AuSb4 (I41/a)

AuSb4 was derived from AuSn4 (Aea2) by relaxing it anew from a structure of space group I41/a, then replacing Sn by Sb.

r2SCAN: meta-GGA DFT (VASP), gave the structure
PBEsol: plane-wave DFT (VASP), relaxed for itself

Computing times, on virtual CPUs of a shared Intel Xeon server
Method | k-points | One run
r2SCAN (VASP) | 7×7×7 | not given
r2SCAN (GPAW) | 7×7×7 | 11 min on 8 CPUs
PBEsol (VASP) | 7×7×7 | not given
SCAN+rVV10 (VASP) | 7×7×7 | not given
SCAN (VASP) | 7×7×7 | not given
One run is the wall time to compute the 10-atom cell from scratch, at fixed geometry with those k-points, plus any analysis of its bands, orbitals and charges, which differs between methods.

A machine-learned potential finds that this structure, once disturbed, distorts and gains at least 96 meV per atom. The density of states is a broadened average over interpolated bands, and can be 20% or more from the value at the Fermi level itself.

Formation energy (eV/atom): r2SCAN gives 0.179, PBEsol gives 0.119
Volume per atom (Å³): r2SCAN gives 29.01, PBEsol gives 26.03
Density of states at E_F (states/eV per atom): r2SCAN gives 0.50, PBEsol gives 0.43

It has no band gap in r2SCAN, and the states at the Fermi level are mainly Sb p. Local-orbital PBEsol in the program SIESTA has no result, as it relaxes the crystal to another structure. The machine-learned potential MACE-MPA-0 has no result, as it relaxes the crystal to another structure.

In r2SCAN it is unstable against its elements.

The crystal is tetragonal (I41/a). Its primitive cell in POSCAR format:
AuSb4
1.0
-3.0792 3.0792 7.6502
3.0792 -3.0792 7.6502
3.0792 3.0792 -7.6502
Sb Au
8 2
Direct
0.1007 0.0046 0.5043
0.6493 0.2454 0.9957
0.7546 0.7503 0.4039
0.9954 0.4997 0.0961
0.5003 0.5965 0.4957
0.2497 0.6535 0.0043
0.3465 0.3507 0.5961
0.4035 0.8993 0.9039
0.75 0.25 0.5
0 0 0